Monoclinic GeTi3C3Sn from first principles

This crystal was derived from GeSi3C3Sn (Pm; itself made from SiC by substitution) by replacing Si by Ti.

Method
The geometry is from PBEsol (VASP, 520 eV cutoff) under symmetry constraints.

Computing times, on virtual CPUs of a shared server
Method | k-points | One run
PBEsol (VASP) | 7×11×6 | 4.9 min on 2 CPUs
One run is the wall time to compute the 8-atom cell from scratch, at fixed geometry with those k-points, plus any analysis of its bands, orbitals and charges, which differs between methods.

The cell's proportions changed by 38% as it relaxed. The density of states is a broadened average over interpolated bands, and can be 20% or more from the value at the Fermi level itself. The orbitals' densities at the program's own Fermi level add up to more than the PBEsol density of states. Two such values in three are over 10% too low, and some by half. The formation energy's elemental references include diamond-cubic C.

Structure
The crystal is monoclinic (Pm). Its primitive cell in POSCAR format:
GeTi3C3Sn
1.0
6.7397 0 -0.2018
0 3.5584 0
-2.4284 0 5.1276
C Ti Ge Sn
3 3 1 1
Direct
0.006 0.5 0.5327
0.499 0.5 0.9609
0.441 0 0.4465
0.3309 0.5 0.5616
0.4443 0 0.0888
0.8335 0.5 0.1469
0.0982 0 0.153
0.8472 0 0.6096

Properties
Property | PBEsol
Formation energy (eV/atom) | 0.227
Volume per atom (Å³) | 15.15
Density of states at E_F (states/eV per atom) | 0.22

It has no band gap in PBEsol, and the states at the Fermi level are mainly Ti d. Local-orbital PBE in the program SIESTA has no result, as its relaxation didn't settle in 14 steps. The machine-learned potential PET-MAD-S 1.6 has no result, as it relaxes the crystal to another structure.

Stability
In PBEsol it is unstable against its elements.